Relaxed structures: Ni2AuSn

One point defect at a time was put into Ni2AuSn: Ni-on-Sn antisite; Au vacancy. The perfect cell has 32 atoms. Its lattice was held, and the atoms relaxed.

A neutral Ni-on-Sn antisite in Ni2AuSn (Fm-3m), 32-atom cell, relaxed in PBEsol (Quantum ESPRESSO):
{"group": "Fm-3m", "cell": {"a": 12.217}, "sites": [["Au", "8c", 0.25, 0.25, 0.25], ["Au", "24e", 0, 0, 0.2567], ["Ni", "4b", 0, 0, 0.5], ["Ni", "32f", 0.1234, 0.1234, 0.3766], ["Ni", "32f", 0.1238, 0.1238, 0.1238], ["Sn", "4a", 0, 0, 0], ["Sn", "24d", 0, 0.25, 0.25]]}

A neutral Au vacancy in Ni2AuSn (Fm-3m), 32-atom cell, relaxed in PBEsol (Quantum ESPRESSO):
{"group": "Fm-3m", "cell": {"a": 12.217}, "sites": [["Au", "4b", 0, 0, 0.5], ["Au", "24d", 0, 0.25, 0.25], ["Ni", "32f", 0.1226, 0.1226, 0.1226], ["Ni", "32f", 0.1245, 0.1245, 0.3755], ["Sn", "8c", 0.25, 0.25, 0.25], ["Sn", "24e", 0, 0, 0.2462]]}
